Relaxed structures: Ba2LuInSe5

One point defect at a time was put into Ba2LuInSe5: In vacancy; Lu-on-Ba antisite (site 2 of 2); In-on-Lu antisite. The perfect cell has 36 atoms. Its lattice was held, and the atoms relaxed.

Ba2LuInSe5 (P21), relaxed in r2SCAN:
{"group": "P2_1", "cell": {"a": 4.255, "b": 13.406, "c": 9.704, "beta": 102.65}, "sites": [["Ba", "2a", 0.1184, 0.9998, 0.2364], ["Ba", "2a", 0.1332, 0.6318, 0.2661], ["In", "2a", 0.4451, 0.7555, 0.8907], ["Lu", "2a", 0.2113, 0.3379, 0.4222], ["Se", "2a", 0.0532, 0.3688, 0.1059], ["Se", "2a", 0.2906, 0.9739, 0.5816], ["Se", "2a", 0.3109, 0.6922, 0.6221], ["Se", "2a", 0.3531, 0.3192, 0.7067], ["Se", "2a", 0.4959, 0.0866, 0.9918]]}

Ba2LuInSe5 (P21), relaxed in PBEsol:
{"group": "P2_1", "cell": {"a": 4.209, "b": 13.138, "c": 9.519, "beta": 102.75}, "sites": [["Ba", "2a", 0.1186, 0.0014, 0.2366], ["Ba", "2a", 0.1339, 0.6315, 0.2671], ["In", "2a", 0.448, 0.7575, 0.8965], ["Lu", "2a", 0.2114, 0.336, 0.4221], ["Se", "2a", 0.0526, 0.3745, 0.1046], ["Se", "2a", 0.2909, 0.9737, 0.5824], ["Se", "2a", 0.3109, 0.689, 0.6226], ["Se", "2a", 0.3551, 0.3192, 0.7109], ["Se", "2a", 0.4945, 0.0831, 0.9891]]}

Ba2LuInSe5 (P21), relaxed in r2SCAN+D3(BJ):
{"group": "P2_1", "cell": {"a": 4.232, "b": 13.305, "c": 9.61, "beta": 102.71}, "sites": [["Ba", "2a", 0.1181, 0.0007, 0.2358], ["Ba", "2a", 0.1337, 0.6318, 0.2671], ["In", "2a", 0.447, 0.7561, 0.8943], ["Lu", "2a", 0.2113, 0.3373, 0.4222], ["Se", "2a", 0.0523, 0.3702, 0.1043], ["Se", "2a", 0.2906, 0.9738, 0.5817], ["Se", "2a", 0.3112, 0.6912, 0.6229], ["Se", "2a", 0.3543, 0.3193, 0.7091], ["Se", "2a", 0.4951, 0.0853, 0.9902]]}

Ba2LuInSe5 (started in P21), relaxed in HSE06:
{"group": "Cmc2_1", "cell": {"a": 4.251, "b": 18.965, "c": 13.404}, "sites": [["Ba", "4a", 0, 0.3675, 0.8679], ["Ba", "4a", 0, 0.3817, 0.5011], ["In", "4a", 0, 0.0555, 0.7447], ["Lu", "4a", 0, 0.2889, 0.1619], ["Se", "4a", 0, 0.0036, 0.4131], ["Se", "4a", 0, 0.1462, 0.181], ["Se", "4a", 0, 0.1891, 0.808], ["Se", "4a", 0, 0.2094, 0.5249], ["Se", "4a", 0, 0.4465, 0.1316]]}

Ba2LuInSe5 (P21), relaxed in HISS:
{"group": "P2_1", "cell": {"a": 4.236, "b": 13.383, "c": 9.682, "beta": 102.64}, "sites": [["Ba", "2a", 0.1176, 0.0013, 0.2351], ["Ba", "2a", 0.1329, 0.3681, 0.2658], ["In", "2a", 0.4451, 0.2446, 0.8902], ["Lu", "2a", 0.211, 0.6618, 0.422], ["Se", "2a", 0.053, 0.6327, 0.1059], ["Se", "2a", 0.2902, 0.0249, 0.5805], ["Se", "2a", 0.3116, 0.3074, 0.6234], ["Se", "2a", 0.3538, 0.6812, 0.7077], ["Se", "2a", 0.4962, 0.9123, 0.9924]]}

A neutral In vacancy in Ba2LuInSe5 (P21), 36-atom cell, spin-polarized, relaxed in r2SCAN:
35
Lattice="8.5109 0.001 0 -2.1289 -9.4689 0 -4.2555 -0.0005 -13.4065" pbc="T T T"
Se -2.126 -3.842 -13.032
Se 2.194 -3.595 -12.887
Se 0.324 -1.14 -11.659
Se 0 -6.667 -11.073
Se -4.293 -6.565 -11.079
Lu -0.094 -3.931 -11.087
Lu -4.068 -3.895 -11.044
Se 4.845 -0.775 -10.717
In 2.287 -1.034 -10.019
Se -2.059 -3.807 -9.16
Se 2.166 -3.614 -9.202
Se -2.542 -0.201 -8.672
Ba -2.227 -7.025 -8.604
Ba 2.034 -6.967 -8.565
Se -0.136 -9.398 -7.763
Ba -0.09 -2.352 -6.865
Ba 4.201 -2.34 -6.796
Se -0.031 -5.596 -6.361
Se 4.206 -5.642 -6.374
Se -2.184 -8.498 -4.951
Se 2.122 -8.506 -4.897
Lu -2.165 -5.503 -4.585
Lu 2.087 -5.503 -4.566
Se 6.344 -2.801 -4.356
Se 2.094 -2.807 -4.349
In -0.045 -8.476 -3.429
In 4.25 -8.406 -3.38
Se -0.048 -5.899 -2.596
Se 4.237 -5.842 -2.571
Ba 0.002 -2.524 -1.879
Ba 4.246 -2.463 -1.805
Se 2.077 -0.064 -1.126
Se 6.433 -0.054 -1.121
Ba 6.38 -7.071 -0.051
Ba 2.115 -7.179 -0.021

A neutral In vacancy in Ba2LuInSe5 (P21), 36-atom cell, spin-polarized, relaxed in PBEsol:
35
Lattice="8.4171 0.0018 0 -2.1063 -9.2851 0 -4.2086 -0.0009 -13.1378" pbc="T T T"
Se -2.105 -3.771 -12.782
Se 2.204 -3.633 -12.673
Se 0.132 -0.929 -11.316
Lu -0.046 -3.773 -10.899
Se -4.246 -6.485 -10.838
Se -0.003 -6.515 -10.84
Lu -4.065 -3.82 -10.842
Se 4.833 -0.763 -10.531
In 2.239 -0.926 -9.886
Se -2.044 -3.706 -8.967
Se 2.124 -3.519 -9.009
Se -2.489 -0.177 -8.476
Ba -2.187 -6.919 -8.443
Ba 2.017 -6.809 -8.395
Se -0.075 -9.192 -7.56
Ba -0.083 -2.268 -6.743
Ba 4.166 -2.294 -6.692
Se -0.039 -5.482 -6.257
Se 4.167 -5.545 -6.264
Se -2.17 -8.358 -4.921
Se 2.113 -8.363 -4.876
Lu -2.138 -5.404 -4.473
Lu 2.065 -5.399 -4.459
Se 2.082 -2.714 -4.265
Se 6.275 -2.714 -4.267
In -0.038 -8.4 -3.396
In 4.2 -8.309 -3.306
Se -0.036 -5.813 -2.534
Se 4.184 -5.738 -2.493
Ba -0.003 -2.506 -1.829
Ba 4.21 -2.435 -1.734
Se 2.046 -0.099 -1.06
Se 6.353 -0.096 -1.012
Ba 6.315 -6.921 -0.056
Ba 2.09 -7.072 -0.007

A neutral In vacancy in Ba2LuInSe5 (P21), 36-atom cell, spin-polarized, relaxed in r2SCAN+D3(BJ):
35
Lattice="8.4645 0.001 0 -2.1173 -9.3747 0 -4.2322 -0.0005 -13.3054" pbc="T T T"
Se -2.114 -3.808 -12.94
Se 2.178 -3.573 -12.796
Se 0.266 -1.071 -11.542
Se -0.002 -6.613 -10.981
Se -4.271 -6.511 -10.993
Lu -0.09 -3.881 -11.004
Lu -4.054 -3.849 -10.964
Se 4.832 -0.747 -10.666
In 2.274 -0.984 -9.964
Se -2.053 -3.76 -9.081
Se 2.149 -3.561 -9.13
Se -2.5 -0.186 -8.624
Ba -2.215 -6.966 -8.536
Ba 2.03 -6.884 -8.498
Se -0.11 -9.29 -7.691
Ba -0.09 -2.302 -6.817
Ba 4.19 -2.303 -6.754
Se 4.184 -5.585 -6.329
Se -0.032 -5.535 -6.318
Se -2.18 -8.438 -4.934
Se 2.116 -8.445 -4.878
Lu -2.151 -5.45 -4.544
Lu 2.075 -5.448 -4.527
Se 2.085 -2.756 -4.319
Se 6.311 -2.754 -4.319
In -0.046 -8.436 -3.415
In 4.225 -8.356 -3.35
Se -0.046 -5.856 -2.57
Se 4.213 -5.792 -2.54
Ba 0.002 -2.516 -1.859
Ba 4.222 -2.448 -1.79
Se 2.059 -0.08 -1.1
Se 6.4 -0.074 -1.082
Ba 6.344 -7.003 -0.051
Ba 2.101 -7.125 -0.02

A neutral In vacancy in Ba2LuInSe5 (P21), 36-atom cell, spin-polarized, relaxed in HSE06:
35
Lattice="8.5016 0 0 -2.1253 -9.4825 0 -4.2508 0 -13.4043" pbc="T T T"
Se -2.125 -3.851 -13.04
Se 2.184 -3.569 -12.885
Se 0.414 -1.216 -11.724
Se -0.002 -6.701 -11.073
Se -4.289 -6.587 -11.077
Lu -0.101 -3.961 -11.075
Lu -4.061 -3.906 -11.033
Se 4.841 -0.792 -10.692
In 2.296 -1.066 -10.003
Se 2.165 -3.636 -9.187
Se -2.056 -3.822 -9.141
Ba -2.227 -7.031 -8.603
Ba 2.027 -6.997 -8.563
Se -2.566 -0.221 -8.65
Se -0.158 -9.425 -7.771
Ba -0.088 -2.375 -6.855
Ba 4.187 -2.355 -6.783
Se -0.029 -5.603 -6.369
Se 4.198 -5.648 -6.382
Se -2.171 -8.488 -4.949
Se 2.114 -8.498 -4.893
Lu -2.163 -5.505 -4.584
Lu 2.084 -5.508 -4.561
Se 6.338 -2.792 -4.356
Se 2.088 -2.8 -4.342
In -0.044 -8.46 -3.423
In 4.248 -8.392 -3.396
Se -0.053 -5.895 -2.584
Se 4.235 -5.839 -2.566
Ba 0.001 -2.504 -1.883
Ba 4.24 -2.448 -1.812
Se 6.423 -0.031 -1.15
Se 2.078 -0.048 -1.131
Ba 2.111 -7.17 -0.026
Ba 6.372 -7.086 -0.046

A neutral In vacancy in Ba2LuInSe5 (P21), 36-atom cell, spin-polarized, relaxed in HISS:
35
Lattice="8.4729 -0.0002 0 -2.118 -9.4474 0 -4.2365 0.0001 -13.3829" pbc="T T T"
Se -2.115 -3.843 -13.018
Se 2.169 -3.558 -12.862
Se 0.425 -1.198 -11.698
Se -4.276 -6.56 -11.055
Lu -0.098 -3.943 -11.058
Se -0.004 -6.677 -11.048
Lu -4.048 -3.884 -11.018
Se 4.81 -0.777 -10.683
In 2.292 -1.05 -9.98
Se 2.162 -3.603 -9.174
Se -2.05 -3.8 -9.127
Se -2.559 -0.216 -8.662
Ba -2.224 -7.006 -8.585
Ba 2.023 -6.956 -8.546
Se -0.152 -9.383 -7.764
Ba -0.091 -2.35 -6.841
Ba 4.177 -2.329 -6.763
Se -0.03 -5.578 -6.36
Se 4.184 -5.62 -6.371
Se -2.163 -8.468 -4.927
Se 2.107 -8.478 -4.875
Lu -2.155 -5.487 -4.579
Lu 2.077 -5.489 -4.556
Se 2.079 -2.788 -4.333
Se 6.318 -2.781 -4.343
In -0.043 -8.44 -3.421
In 4.233 -8.374 -3.394
Se -0.052 -5.89 -2.588
Se 4.22 -5.836 -2.571
Ba 0 -2.506 -1.871
Ba 4.224 -2.45 -1.807
Se 6.401 -0.035 -1.161
Se 2.071 -0.052 -1.144
Ba 2.104 -7.158 -0.021
Ba 6.351 -7.07 -0.039

A neutral Lu-on-Ba antisite (site 2 of 2) in Ba2LuInSe5 (P21), 36-atom cell, relaxed in r2SCAN:
36
Lattice="8.5109 0.001 0 -2.1289 -9.4689 0 -4.2555 -0.0005 -13.4065" pbc="T T T"
Ba -2.131 -7.241 -13.388
Ba 2.129 -7.358 -13.218
Se 2.136 -4.105 -12.967
Se -2.141 -3.991 -13.007
Se 0.008 -1.032 -11.742
Se 4.246 -0.958 -11.599
Lu -4.232 -3.935 -11.134
Lu -0.027 -3.944 -11.145
Se -0.213 -6.654 -10.708
Se -4.042 -6.647 -10.703
In -2.064 -0.917 -10.168
In 2.062 -0.923 -10.163
Se -2.13 -3.484 -9.199
Se 2.127 -3.478 -9.215
Lu -2.126 -6.931 -8.449
Ba 2.128 -6.941 -8.446
Se -4.015 -9.168 -7.921
Se -0.241 -9.174 -7.925
Ba -0.014 -2.234 -6.715
Ba 4.271 -2.163 -6.722
Se -0.157 -5.591 -6.554
Se 4.406 -5.553 -6.563
Se -2.131 -8.521 -4.966
Se 2.13 -8.506 -5.011
Lu 2.137 -5.567 -4.622
Lu -2.135 -5.532 -4.597
Se 2.143 -2.877 -4.359
Se 6.368 -2.82 -4.299
In -0.002 -8.485 -3.468
In 4.256 -8.514 -3.459
Se 0.04 -5.906 -2.682
Se 4.218 -5.922 -2.678
Ba -0.003 -2.583 -1.764
Ba 4.257 -2.592 -1.743
Se 2.128 -0.092 -1.166
Se 6.382 -0.094 -1.144

A neutral Lu-on-Ba antisite (site 2 of 2) in Ba2LuInSe5 (P21), 36-atom cell, relaxed in PBEsol:
36
Lattice="8.4171 0.0018 0 -2.1063 -9.2851 0 -4.2086 -0.0009 -13.1378" pbc="T T T"
Ba 2.106 -7.179 -13.014
Se 2.111 -3.996 -12.714
Se -2.116 -3.902 -12.745
Se 0.003 -0.998 -11.569
Se 4.204 -0.939 -11.445
Lu -4.189 -3.871 -10.896
Lu -0.023 -3.874 -10.904
Se -4 -6.568 -10.51
Se -0.207 -6.568 -10.514
In -2.047 -0.881 -9.975
In 2.045 -0.863 -9.98
Se -2.108 -3.467 -8.963
Se 2.105 -3.415 -8.997
Ba 2.105 -6.795 -8.283
Lu -2.103 -6.739 -8.263
Se -3.98 -8.984 -7.716
Se -0.238 -8.975 -7.724
Ba -0.01 -2.194 -6.591
Ba 4.218 -2.111 -6.605
Se -0.138 -5.473 -6.407
Se 4.345 -5.431 -6.422
Se -2.109 -8.352 -4.953
Se 2.104 -8.349 -4.978
Lu 2.114 -5.454 -4.511
Lu -2.112 -5.416 -4.471
Se 2.119 -2.778 -4.254
Se 6.297 -2.717 -4.208
In -0.007 -8.366 -3.42
In 4.21 -8.411 -3.409
Se 0.032 -5.798 -2.572
Se 4.179 -5.819 -2.571
Ba 4.209 -2.555 -1.704
Ba -0.003 -2.543 -1.718
Se 2.104 -0.119 -1.102
Se 6.313 -0.124 -1.069
Ba 2.102 -7.091 -0.015

A neutral Lu-on-Ba antisite (site 2 of 2) in Ba2LuInSe5 (P21), 36-atom cell, relaxed in r2SCAN+D3(BJ):
36
Lattice="8.4645 0.001 0 -2.1173 -9.3747 0 -4.2322 -0.0005 -13.3054" pbc="T T T"
Ba 2.118 -7.267 -13.155
Se 2.124 -4.048 -12.877
Se -2.129 -3.946 -12.912
Se 0.006 -1.008 -11.663
Se 4.225 -0.938 -11.526
Lu -0.024 -3.908 -11.06
Lu -4.211 -3.9 -11.049
Se -4.025 -6.606 -10.64
Se -0.207 -6.611 -10.644
In -2.054 -0.892 -10.088
In 2.052 -0.89 -10.087
Se -2.118 -3.476 -9.113
Se 2.116 -3.446 -9.136
Ba 2.116 -6.866 -8.39
Lu -2.115 -6.821 -8.391
Se -3.997 -9.072 -7.841
Se -0.24 -9.071 -7.848
Ba -0.012 -2.21 -6.669
Ba 4.245 -2.126 -6.687
Se -0.148 -5.532 -6.496
Se 4.377 -5.492 -6.509
Se 2.118 -8.434 -4.987
Se -2.119 -8.45 -4.94
Lu 2.126 -5.509 -4.585
Lu -2.124 -5.476 -4.547
Se 2.133 -2.825 -4.322
Se 6.332 -2.768 -4.268
In 4.232 -8.465 -3.432
In -0.002 -8.429 -3.442
Se 0.036 -5.855 -2.637
Se 4.199 -5.873 -2.634
Ba -0.003 -2.564 -1.753
Ba 4.233 -2.575 -1.733
Se 2.116 -0.108 -1.139
Se 6.348 -0.111 -1.112
Ba 2.114 -7.169 -0.002

A neutral Lu-on-Ba antisite (site 2 of 2) in Ba2LuInSe5 (P21), 36-atom cell, relaxed in HSE06:
36
Lattice="8.5016 0 0 -2.1253 -9.4825 0 -4.2508 0 -13.4043" pbc="T T T"
Ba -2.127 -7.259 -13.369
Ba 2.126 -7.389 -13.188
Se 2.133 -4.132 -12.974
Se -2.136 -4.011 -13.017
Se 0.008 -1.043 -11.748
Se 4.241 -0.975 -11.614
Lu -0.025 -3.951 -11.141
Lu -4.227 -3.942 -11.13
Se -4.039 -6.668 -10.694
Se -0.211 -6.676 -10.699
In -2.063 -0.92 -10.175
In 2.063 -0.931 -10.172
Se -2.126 -3.474 -9.194
Se 2.127 -3.476 -9.209
Lu -2.123 -6.969 -8.428
Ba 2.125 -6.964 -8.441
Se -4.014 -9.192 -7.923
Se -0.234 -9.203 -7.929
Ba -0.013 -2.233 -6.705
Ba 4.268 -2.173 -6.703
Se -0.153 -5.588 -6.565
Se 4.397 -5.552 -6.573
Se -2.128 -8.509 -4.981
Se 2.127 -8.506 -5.013
Lu 2.133 -5.573 -4.622
Lu -2.133 -5.535 -4.591
Se 2.14 -2.87 -4.353
Se 6.365 -2.812 -4.291
In -0.005 -8.482 -3.474
In 4.254 -8.512 -3.465
Se 0.04 -5.91 -2.68
Se 4.211 -5.927 -2.676
Ba -0.001 -2.577 -1.76
Ba 4.253 -2.586 -1.742
Se 2.125 -0.08 -1.175
Se 6.377 -0.084 -1.152

A neutral In-on-Lu antisite in Ba2LuInSe5 (P21), 36-atom cell, relaxed in r2SCAN:
36
Lattice="8.5109 0.001 0 -2.1289 -9.4689 0 -4.2555 -0.0005 -13.4065" pbc="T T T"
Ba -2.126 -7.248 -13.392
Se -2.13 -3.98 -13.048
Se 2.126 -3.969 -13.046
Se -0.001 -1.019 -11.649
Se 4.255 -1.014 -11.647
Lu -4.256 -4.011 -11.225
Lu -0.002 -4.012 -11.225
Se -4.254 -6.705 -10.975
Se -0.001 -6.705 -10.974
In -2.128 -1.04 -10.13
In 2.127 -1.047 -10.132
Se -2.129 -3.582 -9.274
Se 2.127 -3.59 -9.271
Ba 2.13 -6.97 -8.477
Ba -2.128 -6.943 -8.441
Se -4.254 -9.397 -7.864
Se -0.003 -9.396 -7.869
Ba 0.006 -2.229 -6.707
Ba 4.247 -2.225 -6.701
Se 0.017 -5.493 -6.373
Se 4.246 -5.493 -6.361
Se 2.129 -8.475 -4.935
Se -2.13 -8.424 -4.936
In -2.116 -5.396 -4.63
Lu 2.126 -5.467 -4.508
Se 2.122 -2.771 -4.274
Se 6.385 -2.785 -4.272
In -0.005 -8.425 -3.418
In 4.259 -8.394 -3.416
Se -0.026 -5.889 -2.603
Se 4.261 -5.878 -2.586
Ba 0.004 -2.531 -1.752
Ba 4.249 -2.527 -1.756
Se 2.128 -0.082 -1.156
Se 6.384 -0.088 -1.172
Ba 6.382 -7.233 -0.006

A neutral In-on-Lu antisite in Ba2LuInSe5 (P21), 36-atom cell, relaxed in PBEsol:
36
Lattice="8.4171 0.0018 0 -2.1063 -9.2851 0 -4.2086 -0.0009 -13.1378" pbc="T T T"
Se -2.107 -3.898 -12.784
Se 2.102 -3.886 -12.783
Se -0.001 -0.988 -11.49
Se 4.207 -0.982 -11.488
Lu -4.21 -3.932 -10.975
Lu -0.003 -3.932 -10.975
Se -4.205 -6.615 -10.756
Se -0.003 -6.615 -10.755
In -2.104 -0.967 -9.954
In 2.102 -0.976 -9.954
Se -2.107 -3.508 -9.045
Se 2.103 -3.518 -9.044
Ba -2.105 -6.796 -8.265
Ba 2.107 -6.828 -8.306
Se -4.207 -9.189 -7.663
Se -0.005 -9.189 -7.666
Ba 0.006 -2.185 -6.594
Ba 4.2 -2.182 -6.59
Se 0.026 -5.39 -6.254
Se 4.189 -5.391 -6.241
Se -2.107 -8.267 -4.898
Se 2.105 -8.327 -4.909
In -2.093 -5.29 -4.511
Lu 2.102 -5.361 -4.4
Se 2.097 -2.676 -4.187
Se 6.314 -2.677 -4.185
In 0 -8.321 -3.369
In 4.206 -8.28 -3.365
Se -0.023 -5.784 -2.511
Se 4.219 -5.766 -2.498
Ba 0.003 -2.492 -1.711
Ba 4.201 -2.487 -1.715
Se 2.105 -0.109 -1.081
Se 6.312 -0.112 -1.098
Ba 2.105 -7.103 -0.006
Ba 6.312 -7.093 -0.023

A neutral In-on-Lu antisite in Ba2LuInSe5 (P21), 36-atom cell, relaxed in r2SCAN+D3(BJ):
36
Lattice="8.4645 0.001 0 -2.1173 -9.3747 0 -4.2322 -0.0005 -13.3054" pbc="T T T"
Se -2.118 -3.941 -12.951
Se 2.114 -3.929 -12.948
Se -0.001 -0.993 -11.581
Se 4.231 -0.989 -11.579
Lu -4.233 -3.971 -11.132
Lu -0.002 -3.972 -11.132
Se -4.23 -6.661 -10.893
Se -0.002 -6.661 -10.892
In -2.116 -0.997 -10.063
In 2.115 -1.004 -10.064
Se -2.118 -3.539 -9.19
Se 2.115 -3.548 -9.187
Ba -2.116 -6.866 -8.376
Ba 2.118 -6.89 -8.411
Se -4.232 -9.288 -7.79
Se -0.002 -9.288 -7.794
Ba 0.006 -2.198 -6.665
Ba 4.225 -2.199 -6.663
Se 0.015 -5.439 -6.322
Se 4.224 -5.441 -6.311
Se -2.118 -8.37 -4.92
Se 2.117 -8.406 -4.915
In -2.106 -5.335 -4.58
Lu 2.114 -5.414 -4.467
Se 2.112 -2.724 -4.242
Se 6.35 -2.726 -4.241
In -0.008 -8.377 -3.402
In 4.239 -8.343 -3.399
Se -0.031 -5.839 -2.572
Se 4.249 -5.826 -2.558
Ba 0.003 -2.513 -1.739
Ba 4.227 -2.509 -1.742
Se 2.116 -0.096 -1.131
Se 6.348 -0.1 -1.146
Ba 2.117 -7.18 0.001
Ba 6.347 -7.168 -0.015

A neutral In-on-Lu antisite in Ba2LuInSe5 (P21), 36-atom cell, relaxed in HSE06:
36
Lattice="8.5016 0 0 -2.1253 -9.4825 0 -4.2508 0 -13.4043" pbc="T T T"
Ba -2.123 -7.256 -13.38
Ba 2.124 -7.241 -13.4
Se -2.126 -3.992 -13.062
Se 2.125 -3.978 -13.056
Se 0 -1.031 -11.641
Se 4.251 -1.028 -11.641
Lu -4.25 -4.017 -11.223
Lu -0.001 -4.018 -11.223
Se -4.249 -6.723 -10.971
Se 0 -6.724 -10.969
In -2.125 -1.059 -10.127
In 2.126 -1.066 -10.128
Se -2.125 -3.59 -9.268
Se 2.126 -3.598 -9.262
Ba 2.129 -6.99 -8.475
Ba -2.125 -6.965 -8.443
Se -4.249 -9.421 -7.869
Se 0 -9.421 -7.873
Ba 0.007 -2.229 -6.69
Ba 4.244 -2.232 -6.686
Se 0.009 -5.493 -6.383
Se 4.254 -5.498 -6.365
Se 2.126 -8.474 -4.929
Se -2.127 -8.427 -4.934
In -2.11 -5.395 -4.64
Lu 2.124 -5.478 -4.504
Se 2.122 -2.769 -4.27
Se 6.378 -2.796 -4.268
In -0.009 -8.421 -3.419
In 4.258 -8.388 -3.415
Se -0.047 -5.892 -2.613
Se 4.265 -5.882 -2.588
Ba 0.006 -2.524 -1.752
Ba 4.245 -2.521 -1.756
Se 2.126 -0.069 -1.163
Se 6.377 -0.079 -1.181

A neutral In-on-Lu antisite in Ba2LuInSe5 (P21), 36-atom cell, relaxed in HISS:
36
Lattice="8.4729 -0.0002 0 -2.118 -9.4474 0 -4.2365 0.0001 -13.3829" pbc="T T T"
Ba 2.116 -7.23 -13.373
Ba -2.111 -7.258 -13.34
Se -2.119 -3.996 -13.048
Se 2.119 -3.971 -13.035
Se 0 -1.02 -11.611
Se 4.238 -1.018 -11.618
Lu -4.234 -4.006 -11.208
Lu -0.002 -4.006 -11.206
Se -4.235 -6.703 -10.942
Se 0.002 -6.703 -10.939
In 2.123 -1.053 -10.118
In -2.12 -1.045 -10.115
Se -2.119 -3.563 -9.265
Se 2.121 -3.572 -9.256
Ba -2.116 -6.939 -8.408
Ba 2.123 -6.946 -8.446
Se -4.241 -9.38 -7.872
Se 0.01 -9.38 -7.878
Ba 0.011 -2.19 -6.664
Ba 4.229 -2.205 -6.672
Se -0.012 -5.46 -6.354
Se 4.269 -5.472 -6.329
Se -2.123 -8.539 -4.946
Se 2.117 -8.44 -4.905
In -2.1 -5.29 -4.615
Lu 2.116 -5.467 -4.49
Se 2.123 -2.771 -4.251
Se 6.352 -2.723 -4.252
In -0.038 -8.413 -3.441
In 4.269 -8.381 -3.431
Se -0.105 -5.884 -2.651
Se 4.28 -5.88 -2.61
Ba 0.006 -2.505 -1.744
Ba 4.232 -2.513 -1.743
Se 2.124 -0.061 -1.179
Se 6.354 -0.071 -1.19
